Relaxed structures: NbSiC2

One point defect at a time was put into NbSiC2: C vacancy (next to 3 Nb and 1 Si); Nb vacancy. The perfect cell has 32 atoms. Its lattice was held, and the atoms relaxed.

NbSiC2 (Pmn21), relaxed in PBEsol:
{"group": "Pmn2_1", "cell": {"a": 3.168, "b": 6.804, "c": 4.465}, "sites": [["C", "2a", 0, 0.1538, 0.0261], ["C", "2a", 0, 0.6051, 0.9866], ["Nb", "2a", 0, 0.8722, 0.2342], ["Si", "2a", 0, 0.3891, 0.2531]]}

A neutral C vacancy (next to 3 Nb and 1 Si) in NbSiC2 (Pmn21), 32-atom cell, relaxed in r2SCAN:
31
Lattice="-6.3671 0 -4.4877 6.3671 0 -4.4877 0 -6.8201 4.4877" pbc="T T T"
Nb -0.034 -0.892 -7.933
C 1.592 -1.068 -6.671
C -1.614 -1.046 -6.618
Si -1.556 -2.639 -5.591
Si 1.592 -2.647 -5.564
C -3.179 -2.713 -4.573
C 0.016 -2.677 -4.531
C 3.168 -2.677 -4.531
C -0.017 -5.785 -4.347
Si -3.189 -4.199 -3.374
Si -0.003 -4.151 -3.365
Si 3.186 -4.151 -3.365
Nb -3.15 -0.892 -3.446
Nb 0.219 -0.801 -3.276
Nb 2.964 -0.801 -3.276
C -4.775 -4.122 -2.32
C -1.601 -4.119 -2.318
C 1.592 -4.126 -2.316
C 4.784 -4.119 -2.318
C -1.569 -1.046 -2.13
Nb 1.592 -5.955 -1.236
Nb -4.775 -5.939 -1.234
Nb -1.622 -5.945 -1.226
Nb 4.805 -5.945 -1.226
Si 1.592 -2.598 -1.153
Si -1.627 -2.639 -1.103
C -0.005 -2.713 -0.085
C -3.167 -5.785 0.14
C -0.002 -5.842 0.122
C 3.186 -5.842 0.122
Si 0.006 -4.199 1.114

A neutral C vacancy (next to 3 Nb and 1 Si) in NbSiC2 (Pmn21), 32-atom cell, relaxed in PBEsol:
31
Lattice="-6.3354 0 -4.4651 6.3354 0 -4.4651 0 -6.8037 4.4651" pbc="T T T"
Nb -0.027 -0.88 -7.936
C 1.584 -1.068 -6.662
C -1.594 -1.047 -6.606
Si -1.542 -2.633 -5.56
Si 1.584 -2.635 -5.541
C -3.163 -2.703 -4.546
C 0.021 -2.646 -4.492
C 3.147 -2.646 -4.492
C -0.016 -5.741 -4.352
Nb -3.14 -0.88 -3.471
Si -3.177 -4.192 -3.35
Si -0.001 -4.131 -3.335
Si 3.169 -4.131 -3.335
Nb 0.199 -0.807 -3.242
Nb 2.968 -0.807 -3.242
C -4.752 -4.126 -2.291
C -1.593 -4.12 -2.293
C 1.584 -4.134 -2.286
C 4.761 -4.12 -2.293
C -1.574 -1.047 -2.141
Nb 1.584 -5.963 -1.236
Nb -4.752 -5.945 -1.209
Nb -1.597 -5.943 -1.214
Nb 4.765 -5.943 -1.214
Si 1.584 -2.578 -1.159
Si -1.626 -2.633 -1.094
C -0.004 -2.703 -0.081
C 0.009 -5.839 0.13
C 3.159 -5.839 0.13
C -3.151 -5.741 0.113
Si 0.009 -4.192 1.115

A neutral Nb vacancy in NbSiC2 (Pmn21), 32-atom cell, relaxed in r2SCAN:
31
Lattice="-6.3671 0 -4.4877 6.3671 0 -4.4877 0 -6.8201 4.4877" pbc="T T T"
Nb 0 -0.926 -7.94
C -1.635 -1.104 -6.713
C 1.635 -1.104 -6.713
Si -1.545 -2.671 -5.6
Si 1.545 -2.671 -5.6
C -3.162 -2.722 -4.56
C 0 -2.715 -4.61
C 3.162 -2.722 -4.56
C 0 -5.797 -4.289
Si -3.22 -4.182 -3.365
Si 3.22 -4.182 -3.365
Si 0 -4.047 -3.373
Nb -3.045 -0.918 -3.413
Nb 3.045 -0.918 -3.413
C -4.782 -4.162 -2.317
C 4.782 -4.162 -2.317
C -1.611 -4.092 -2.337
C 1.611 -4.092 -2.337
C -1.702 -0.927 -1.897
C 1.702 -0.927 -1.897
Nb -1.515 -5.943 -1.284
Nb 1.515 -5.943 -1.284
Nb -4.751 -5.946 -1.07
Nb 4.751 -5.946 -1.07
Si -1.607 -2.632 -1.116
Si 1.607 -2.632 -1.116
C 0 -5.62 -0.069
C 0 -2.718 -0.086
C -3.052 -5.821 0.139
C 3.052 -5.821 0.139
Si 0 -4.187 1.115

A neutral Nb vacancy in NbSiC2 (Pmn21), 32-atom cell, relaxed in PBEsol:
31
Lattice="-6.3354 0 -4.4651 6.3354 0 -4.4651 0 -6.8037 4.4651" pbc="T T T"
Nb 0 -0.927 -7.932
C -1.621 -1.108 -6.697
C 1.621 -1.108 -6.697
Si -1.538 -2.66 -5.569
Si 1.538 -2.66 -5.569
C 0 -2.682 -4.566
C -3.145 -2.705 -4.53
C 3.145 -2.705 -4.53
C 0 -5.769 -4.256
Nb -3.026 -0.907 -3.402
Nb 3.026 -0.907 -3.402
Si -3.206 -4.17 -3.343
Si 3.206 -4.17 -3.343
Si 0 -4.035 -3.342
C -4.763 -4.159 -2.293
C 4.763 -4.159 -2.293
C -1.607 -4.092 -2.316
C 1.607 -4.092 -2.316
C -1.684 -0.922 -1.887
C 1.684 -0.922 -1.887
Nb -1.516 -5.944 -1.297
Nb 1.516 -5.944 -1.297
Nb -4.723 -5.928 -1.058
Nb 4.723 -5.928 -1.058
Si -1.603 -2.632 -1.107
Si 1.603 -2.632 -1.107
C 0 -5.614 -0.085
C 0 -2.72 -0.086
C -3.023 -5.802 0.133
C 3.023 -5.802 0.133
Si 0 -4.186 1.113
